Computed properties of Ni2P2S3Se3 (R3)

Ni2P2S3Se3 was built from Mn2P2S3Se3 (R3; itself made from MnPSe3 by substitution) by replacing Mn by Ni.

Method
The geometry is from r2SCAN+rVV10 (VASP, 500 eV cutoff) under symmetry constraints. Single-point runs followed with the hybrid HSE06 (VASP) and SCAN (VASP). Values from rev-vdW-DF2 (VASP) follow a separate relaxation.

Computing times, on virtual CPUs of a shared Intel Xeon server
Method | k-points | One run
r2SCAN+rVV10 (VASP) | 6×6×6 | 7.4 min on 16 CPUs
rev-vdW-DF2 (VASP) | 6×6×6 | 2.9 min on 16 CPUs
SCAN (VASP) | 6×6×6 | 14 min on 8 CPUs
HSE06 (VASP) | 3×3×3 | 10 min on 12 CPUs
One run is the wall time to compute the 10-atom cell from scratch, at fixed geometry with those k-points, plus any analysis of its bands, orbitals and charges, which differs between methods.

The formation energy's elemental references include orthorhombic P and the S8 molecule. Bulk Ni2P2S3Se3 was computed with one antiparallel order, which can lower its symmetry. At its relaxed geometry under rev-vdW-DF2, the parallel order ends about 95 meV per magnetic atom higher, and no other order was tried. That test may not hold for r2SCAN+rVV10, which finds much larger moments.

Properties
Property | Method and value
Band gap (eV) | r2SCAN+rVV10 gives 1.30, HSE06 gives 2.50, rev-vdW-DF2 gives 0.31, SCAN gives 1.58
Formation energy (eV/atom) | r2SCAN+rVV10 gives −0.375, rev-vdW-DF2 gives −0.232
Volume per atom (Å³) | r2SCAN+rVV10 gives 19.94, rev-vdW-DF2 gives 19.51
Harmonic-mean electron mass (m_e) | r2SCAN+rVV10 gives 1.392

In r2SCAN+rVV10 the gap is nearly direct; the valence edge is mainly Se p and Ni d; the conduction edge is mainly Ni d.

Structure
Trigonal, R3 (No. 146, hexagonal axes), with a = 5.975 Å, c = 19.346 Å
P 3a (0, 0, 0.4425), 3a (0, 0, 0.5550)
S 9b (0.0008, 0.3337, 0.2459)
Ni 3a (0, 0, 0.1717), 3a (0, 0, 0.8384)
Se 9b (0.3332, 0.3088, 0.0849)

Ni has 3 S at 2.45 to 2.46 and 3 Se at 2.55 Å.